Relaxed structures: CuInBrI3

In CuInBrI3, one I atom in 15 (site 3 of 3) was replaced by Cl, Se or Te. All runs used one cell of 30 atoms, in which the atoms and the lattice relaxed.

CuInBrI3 (P1), relaxed in HSE06:
30
Lattice="-9.5627 3.3666 5.8108 -3.0477 -9.936 5.8006 9.8596 -3.3042 5.7847" pbc="T T T"
In 0.052 -3.323 2.916
Br -1.516 -4.671 4.42
I -4.728 -1.766 4.428
I 1.738 -1.773 4.42
Cu -3.066 -9.926 5.813
Cu -3.091 -3.279 5.814
Cu 3.375 -3.286 5.805
I -4.576 -4.994 7.148
I 1.89 -5.002 7.14
I 8.356 -5.01 7.132
I -4.6 1.653 7.149
I 4.929 -1.727 7.244
I -1.513 -8.367 7.251
I -8.003 -1.712 7.261
I -1.537 -1.719 7.252
In -3.02 -6.612 8.717
In 3.446 -6.62 8.709
In -3.045 0.035 8.718
I 5.156 -11.717 10.212
Br -4.589 -7.959 10.221
Br 1.877 -7.967 10.213
I -7.8 -5.054 10.23
I -1.334 -5.062 10.221
Br -4.613 -1.312 10.222
Br 1.853 -1.32 10.214
Cu -6.163 -6.567 11.615
Cu 0.303 -6.575 11.607
I -1.182 -8.29 12.942
I -4.609 -5.008 13.054
In 0.374 -9.908 14.511

CuInBrI3 (P1), relaxed in PBEsol:
30
Lattice="-8.9444 3.1522 5.8402 -2.8425 -9.2647 5.8215 9.2114 -3.0917 5.7951" pbc="T T T"
In 0.043 -3.107 2.93
Br -1.47 -4.512 4.459
I -4.381 -1.493 4.477
I 1.661 -1.507 4.462
Cu -2.844 -9.258 5.824
Cu -2.874 -3.056 5.827
Cu 3.168 -3.07 5.812
I 1.618 -4.617 7.148
I 7.66 -4.631 7.134
I -1.258 -7.834 7.242
I -4.424 -4.603 7.162
I -1.288 -1.633 7.244
I 4.754 -1.647 7.23
I -4.454 1.599 7.165
I -7.329 -1.619 7.258
In 3.212 -6.185 8.739
In -2.83 -6.17 8.753
In -2.86 0.031 8.755
I 4.86 -10.786 10.27
Br -4.343 -7.575 10.283
Br 1.699 -7.589 10.269
I -7.253 -4.556 10.3
I -1.211 -4.57 10.286
Br -4.373 -1.374 10.285
Br 1.669 -1.388 10.271
Cu 0.296 -6.134 11.636
Cu -5.746 -6.12 11.65
I -1.254 -7.68 12.972
I -4.16 -4.696 13.068
In 0.339 -9.248 14.563

Cl substituting for I (site 3 of 3) in CuInBrI3 (P1), 1 in 15, relaxed in HSE06:
30
Lattice="-9.5919 3.3909 5.7751 -3.0366 -9.8408 5.7051 9.9012 -3.2679 5.7341" pbc="T T T"
Cu -0.022 0.006 0.019
In 0.046 -3.346 2.925
Br -1.58 -4.681 4.375
I -4.745 -1.675 4.373
I 1.729 -1.868 4.499
Cu -3.112 -3.226 5.736
Cu 3.441 -3.333 5.825
Cl 2.288 -4.983 7.101
I 8.404 -4.963 7.11
I -4.625 -4.917 7.064
I -4.643 1.719 7.147
I -1.516 -8.277 7.169
I -8.027 -1.654 7.18
I 4.952 -1.69 7.203
I -1.565 -1.643 7.151
In -3.024 -6.508 8.613
In 3.517 -6.472 8.553
In -3.064 0.075 8.665
Br 1.837 -7.774 9.953
I -1.318 -4.916 10.049
I 5.194 -11.602 10.076
Br -4.58 -7.843 10.144
I -7.837 -4.933 10.121
Br 1.851 -1.268 10.138
Br -4.598 -1.308 10.17
Cu 0.307 -6.42 11.446
Cu -6.184 -6.447 11.483
I -1.157 -8.171 12.75
I -4.604 -4.851 12.865
In 0.394 -9.766 14.348

Cl substituting for I (site 3 of 3) in CuInBrI3 (P1), 1 in 15, relaxed in PBEsol:
30
Lattice="-8.9773 3.1685 5.8059 -2.8356 -9.178 5.7364 9.2598 -3.0577 5.7553" pbc="T T T"
In 0.03 -3.128 2.934
Br -1.547 -4.512 4.409
I -4.411 -1.404 4.426
I 1.666 -1.621 4.539
Cu -2.836 -9.168 5.746
Cu -2.905 -2.998 5.753
Cu 3.241 -3.14 5.853
Cl 2.003 -4.608 7.122
I 7.711 -4.58 7.119
I -4.473 -4.525 7.09
I -1.311 -1.562 7.145
I -1.26 -7.752 7.176
I -7.363 -1.565 7.176
I 4.78 -1.601 7.188
I -4.492 1.643 7.165
In 3.283 -6.048 8.602
In -2.836 -6.069 8.659
In -2.875 0.054 8.712
Br 1.671 -7.416 10.042
I -1.193 -4.436 10.129
I 4.899 -10.68 10.151
Br -4.342 -7.47 10.203
I -7.288 -4.448 10.208
Br -4.347 -1.389 10.244
Br 1.678 -1.339 10.205
Cu -5.774 -6.021 11.537
Cu 0.297 -5.998 11.492
I -1.237 -7.57 12.808
I -4.162 -4.57 12.905
In 0.362 -9.109 14.423

Cl substituting for I (site 3 of 3) in CuInBrI3 (P1), 1 in 15, relaxed in r2SCAN:
30
Lattice="-9.1907 3.233 5.8628 -2.9036 -9.375 5.7973 9.4774 -3.1255 5.8108" pbc="T T T"
In 0.031 -3.193 2.967
Br -1.55 -4.574 4.45
I -4.525 -1.49 4.447
I 1.695 -1.697 4.565
Cu -2.908 -9.369 5.808
Cu -2.979 -3.072 5.812
Cu 3.302 -3.207 5.915
Cl 2.08 -4.725 7.213
I 7.939 -4.684 7.216
I -4.534 -4.633 7.185
I -1.397 -1.585 7.229
I -1.338 -7.902 7.256
I -7.584 -1.58 7.258
I 4.835 -1.626 7.273
I -4.553 1.672 7.257
In -2.902 -6.202 8.746
In 3.35 -6.185 8.684
In -2.952 0.05 8.8
Br 1.733 -7.546 10.13
I 5.004 -10.961 10.234
I -1.207 -4.586 10.193
Br -4.427 -7.589 10.288
I -7.475 -4.59 10.3
Br -4.448 -1.379 10.328
Br 1.727 -1.336 10.282
Cu 0.304 -6.134 11.61
Cu -5.916 -6.154 11.654
I -1.221 -7.734 12.963
I -4.309 -4.652 13.042
In 0.364 -9.308 14.572

Se substituting for I (site 3 of 3) in CuInBrI3 (P1), 1 in 15, spin-polarized, relaxed in HSE06:
30
Lattice="-9.5429 3.3467 5.7672 -3.026 -9.8598 5.7715 9.8603 -3.2872 5.7774" pbc="T T T"
In 0.072 -3.307 2.934
Br -1.526 -4.66 4.403
I -4.727 -1.712 4.38
I 1.793 -1.845 4.461
Cu -3.112 -3.248 5.747
Cu -3.04 -9.852 5.794
Cu 3.399 -3.568 6.059
I -4.578 -4.957 7.109
Se 1.934 -4.928 7.136
I -1.465 -8.304 7.207
I 8.37 -4.972 7.15
I -7.973 -1.691 7.196
I -1.558 -1.7 7.214
I 4.913 -1.708 7.154
In 3.401 -6.453 8.581
In -2.984 -6.549 8.662
In -3.03 0.069 8.691
Br 1.932 -7.893 10.132
I -7.764 -5.022 10.144
I -1.275 -4.997 10.137
I 5.197 -11.609 10.186
Br -4.545 -7.91 10.167
Br -4.564 -1.321 10.227
Br 1.853 -1.344 10.151
Cu 0.356 -6.532 11.504
Cu -6.111 -6.516 11.55
I -7.627 -8.178 12.914
I -1.17 -8.202 12.863
I -4.594 -4.893 12.932
In 0.367 -9.824 14.429

Se substituting for I (site 3 of 3) in CuInBrI3 (P1), 1 in 15, spin-polarized, relaxed in PBEsol:
30
Lattice="-8.8689 3.1238 5.7969 -2.7849 -9.1459 5.8137 9.1467 -3.0883 5.7891" pbc="T T T"
In 0.064 -3.078 2.953
Br -1.466 -4.501 4.444
I -4.373 -1.439 4.408
I 1.705 -1.548 4.508
Cu -2.775 -9.143 5.823
Cu -2.886 -3.011 5.754
Cu 3.025 -3.327 6.029
Se 1.53 -4.684 7.061
I -4.425 1.599 7.141
I -1.167 -7.747 7.238
I 7.608 -4.596 7.163
I -4.405 -4.535 7.154
I 4.674 -1.662 7.175
I -7.211 -1.566 7.209
I -1.279 -1.622 7.195
In 3.08 -6 8.564
In -2.748 -6.065 8.713
In -2.833 0.037 8.731
Br -4.257 -7.489 10.23
Br 1.801 -7.545 10.227
I -1.041 -4.486 10.171
Br 1.673 -1.417 10.217
I 4.891 -10.641 10.264
I -7.139 -4.437 10.298
Br -4.294 -1.379 10.318
Cu 0.384 -6.1 11.549
Cu -5.627 -6.033 11.612
I -1.22 -7.533 12.947
I -4.07 -4.605 13.03
In 0.372 -9.103 14.528

Se substituting for I (site 3 of 3) in CuInBrI3 (P1), 1 in 15, spin-polarized, relaxed in r2SCAN:
30
Lattice="-9.1309 3.183 5.87 -2.8886 -9.3792 5.8865 9.4069 -3.1508 5.8487" pbc="T T T"
In 0.06 -3.157 2.992
Br -1.497 -4.563 4.478
I 1.733 -1.645 4.542
I -4.511 -1.537 4.459
Cu -2.976 -3.098 5.829
Cu -2.871 -9.379 5.898
Cu 3.18 -3.433 6.13
Se 1.668 -4.713 7.224
I -1.277 -7.911 7.32
I -4.486 -4.666 7.255
I 7.888 -4.696 7.263
I 4.775 -1.67 7.254
I -7.503 -1.615 7.31
I -1.39 -1.647 7.297
In 3.174 -6.152 8.691
In -2.86 -6.235 8.823
In -2.924 0.041 8.833
Br -4.39 -7.653 10.333
Br 1.81 -7.667 10.304
I -1.172 -4.658 10.317
Br 1.718 -1.423 10.303
I 4.999 -10.959 10.363
I -7.391 -4.657 10.373
Br -4.416 -1.379 10.404
Cu -5.823 -6.213 11.746
Cu 0.355 -6.246 11.685
I -7.397 -7.752 13.137
I -1.23 -7.754 13.102
I -4.292 -4.703 13.168
In 0.33 -9.358 14.687

Te substituting for I (site 3 of 3) in CuInBrI3 (P1), 1 in 15, spin-polarized, relaxed in HSE06:
30
Lattice="-9.5265 3.3538 5.804 -3.0094 -9.908 5.8426 9.8235 -3.3351 5.8054" pbc="T T T"
In 0.075 -3.285 2.923
Br -1.488 -4.647 4.425
I -4.713 -1.758 4.427
I 1.788 -1.778 4.425
Cu -3.084 -3.268 5.804
Cu 3.287 -3.492 5.968
Te 1.732 -5.05 7.103
I -4.581 1.638 7.145
I -4.528 -4.988 7.177
I 8.32 -5.02 7.164
I 4.858 -1.765 7.233
I -1.454 -8.354 7.278
I -7.939 -1.683 7.263
I -1.532 -1.725 7.274
In -2.963 -6.598 8.741
In 3.38 -6.591 8.689
In -3.038 0.034 8.736
Br -4.527 -7.962 10.236
I -1.252 -5.077 10.249
Br 1.833 -1.361 10.219
I 5.167 -11.688 10.284
Br 1.957 -8.02 10.305
I -7.709 -5.056 10.261
Br -4.593 -1.323 10.26
Cu 0.374 -6.625 11.624
Cu 6.782 -13.224 11.663
Cu -6.073 -6.581 11.66
I -1.162 -8.249 13.022
I -4.561 -5.012 13.097
In 0.376 -9.898 14.563

Te substituting for I (site 3 of 3) in CuInBrI3 (P1), 1 in 15, spin-polarized, relaxed in PBEsol:
30
Lattice="-8.8683 3.1009 5.824 -2.8047 -9.2171 5.8893 9.1328 -3.113 5.8217" pbc="T T T"
In 0.06 -3.066 2.95
Br -1.446 -4.505 4.458
I -4.363 -1.499 4.469
I 1.69 -1.491 4.479
Cu -2.865 -3.058 5.821
Cu 9.115 -3.121 5.822
Cu 2.987 -3.261 5.971
Te 1.366 -4.725 7.075
I -4.377 -4.595 7.215
I 7.572 -4.642 7.178
I 4.653 -1.706 7.238
I -4.407 1.56 7.15
I -1.203 -7.855 7.319
I -1.258 -1.673 7.264
I -7.211 -1.611 7.273
In 3.068 -6.117 8.696
In -2.763 -6.148 8.794
In -2.836 0.002 8.769
Br -4.279 -7.569 10.305
I -1.069 -4.589 10.294
Br 1.66 -1.453 10.267
Br -4.329 -1.394 10.338
I 4.851 -10.726 10.371
Br 1.799 -7.658 10.372
I -7.138 -4.518 10.394
Cu 0.374 -6.196 11.667
Cu -5.635 -6.122 11.714
I -1.234 -7.617 13.079
I -4.08 -4.717 13.154
In 0.342 -9.206 14.655

Te substituting for I (site 3 of 3) in CuInBrI3 (P1), 1 in 15, spin-polarized, relaxed in r2SCAN:
30
Lattice="-9.1401 3.1797 5.8876 -2.8971 -9.452 5.9442 9.4083 -3.1853 5.8748" pbc="T T T"
In 0.062 -3.147 2.981
Br -1.477 -4.56 4.485
I -4.504 -1.593 4.504
I 1.734 -1.594 4.501
Cu 9.403 -3.188 5.877
Cu -2.959 -3.135 5.882
Cu 3.135 -3.363 6.048
Te 1.509 -4.769 7.22
I -4.454 -4.718 7.305
I 7.874 -4.748 7.271
I -1.373 -1.677 7.343
I 4.763 -1.71 7.304
I -1.3 -8 7.378
I -7.51 -1.646 7.359
In 3.177 -6.279 8.8
In -2.867 -6.312 8.887
In -2.929 0.016 8.858
Br 1.718 -1.445 10.347
I 4.983 -11.056 10.447
Br 1.826 -7.784 10.442
Br -4.402 -7.728 10.389
I -1.192 -4.76 10.424
I -7.379 -4.729 10.445
Br -4.441 -1.387 10.411
Cu -5.824 -6.294 11.825
Cu 0.356 -6.344 11.781
I -7.393 -7.853 13.195
I -1.229 -7.839 13.215
I -4.291 -4.814 13.275
In 0.33 -9.46 14.785
